Relaxed structures: PdSe2O5

In PdSe2O5, one Pd atom in 4 was replaced by Cu or Ag. All runs used one cell of 32 atoms, in which the atoms and the lattice relaxed.

PdSe2O5 (C2/c), relaxed in r2SCAN+rVV10:
{"group": "C2/c", "cell": {"a": 12.171, "b": 5.598, "c": 7.065, "beta": 107.59}, "sites": [["O", "4e", 0, 0.4492, 0.75], ["O", "8f", 0.1293, 0.2313, 0.5076], ["O", "8f", 0.1296, 0.2299, 0.1266], ["Pd", "4a", 0, 0, 0], ["Se", "8f", 0.1397, 0.4115, 0.3208]]}

Cu substituting for Pd in PdSe2O5 (C2/c), 1 in 4, spin-polarized, relaxed in r2SCAN+rVV10:
{"group": "P-1", "cell": {"a": 6.673, "b": 8.23, "c": 9.144, "alpha": 71.45, "beta": 88.96, "gamma": 73.15}, "sites": [["Cu", "1a", 0, 0, 0], ["O", "2i", 0.048, 0.2116, 0.3131], ["O", "2i", 0.0967, 0.1562, 0.8246], ["O", "2i", 0.1494, 0.8491, 0.4019], ["O", "2i", 0.2105, 0.0412, 0.1149], ["O", "2i", 0.2479, 0.4897, 0.867], ["O", "2i", 0.2509, 0.4915, 0.3818], ["O", "2i", 0.2707, 0.9878, 0.6267], ["O", "2i", 0.33, 0.673, 0.0932], ["O", "2i", 0.4338, 0.3071, 0.6797], ["O", "2i", 0.4343, 0.3099, 0.193], ["Pd", "1h", 0.5, 0.5, 0.5], ["Pd", "2i", 0.2592, 0.7388, 0.7452], ["Se", "2i", 0.0997, 0.1806, 0.6342], ["Se", "2i", 0.2336, 0.4877, 0.1996], ["Se", "2i", 0.2444, 0.0335, 0.2983], ["Se", "2i", 0.4207, 0.2951, 0.8682]]}

Cu substituting for Pd in PdSe2O5 (C2/c), 1 in 4, spin-polarized, relaxed in rVV10:
{"group": "P-1", "cell": {"a": 6.708, "b": 8.332, "c": 9.244, "alpha": 71.65, "beta": 88.62, "gamma": 73.77}, "sites": [["Cu", "1a", 0, 0, 0], ["O", "2i", 0.0517, 0.2119, 0.3111], ["O", "2i", 0.0938, 0.163, 0.8252], ["O", "2i", 0.1522, 0.8467, 0.4039], ["O", "2i", 0.2221, 0.0359, 0.1125], ["O", "2i", 0.2394, 0.4924, 0.868], ["O", "2i", 0.2461, 0.4899, 0.3849], ["O", "2i", 0.2749, 0.9895, 0.627], ["O", "2i", 0.3321, 0.6702, 0.092], ["O", "2i", 0.4303, 0.3063, 0.6788], ["O", "2i", 0.4342, 0.3051, 0.1938], ["Pd", "1h", 0.5, 0.5, 0.5], ["Pd", "2i", 0.2574, 0.7409, 0.7461], ["Se", "2i", 0.1014, 0.1838, 0.633], ["Se", "2i", 0.2312, 0.4844, 0.2007], ["Se", "2i", 0.2514, 0.032, 0.2974], ["Se", "2i", 0.4144, 0.2966, 0.8696]]}

Ag substituting for Pd in PdSe2O5 (C2/c), 1 in 4, spin-polarized, relaxed in r2SCAN+rVV10:
{"group": "P-1", "cell": {"a": 6.696, "b": 8.235, "c": 9.2, "alpha": 73.26, "beta": 88.24, "gamma": 72.52}, "sites": [["Ag", "1a", 0, 0, 0], ["O", "2i", 0.054, 0.204, 0.3136], ["O", "2i", 0.0864, 0.1853, 0.8136], ["O", "2i", 0.157, 0.844, 0.3988], ["O", "2i", 0.2389, 0.5044, 0.8681], ["O", "2i", 0.2497, 0.0253, 0.1232], ["O", "2i", 0.2595, 0.4814, 0.3838], ["O", "2i", 0.2629, 0.9921, 0.6284], ["O", "2i", 0.3414, 0.6597, 0.1026], ["O", "2i", 0.4215, 0.3201, 0.6751], ["O", "2i", 0.4457, 0.3, 0.1906], ["Pd", "1h", 0.5, 0.5, 0.5], ["Pd", "2i", 0.2498, 0.7487, 0.7481], ["Se", "2i", 0.091, 0.1891, 0.6293], ["Se", "2i", 0.2448, 0.4779, 0.2026], ["Se", "2i", 0.2575, 0.0253, 0.3046], ["Se", "2i", 0.4094, 0.3098, 0.8616]]}

Ag substituting for Pd in PdSe2O5 (C2/c), 1 in 4, spin-polarized, relaxed in rVV10:
{"group": "P-1", "cell": {"a": 6.736, "b": 8.331, "c": 9.307, "alpha": 73.12, "beta": 87.94, "gamma": 73.01}, "sites": [["Ag", "1a", 0, 0, 0], ["O", "2i", 0.0563, 0.2065, 0.3121], ["O", "2i", 0.0865, 0.1893, 0.8139], ["O", "2i", 0.1592, 0.8425, 0.4004], ["O", "2i", 0.2329, 0.5041, 0.8698], ["O", "2i", 0.2534, 0.482, 0.3866], ["O", "2i", 0.2578, 0.0252, 0.1201], ["O", "2i", 0.2681, 0.9927, 0.6277], ["O", "2i", 0.3407, 0.6612, 0.1003], ["O", "2i", 0.4202, 0.3173, 0.6745], ["O", "2i", 0.4439, 0.2978, 0.1918], ["Pd", "1h", 0.5, 0.5, 0.5], ["Pd", "2i", 0.2494, 0.7487, 0.7486], ["Se", "2i", 0.0933, 0.1913, 0.6274], ["Se", "2i", 0.2404, 0.4778, 0.2032], ["Se", "2i", 0.263, 0.0262, 0.3033], ["Se", "2i", 0.4054, 0.3078, 0.8636]]}
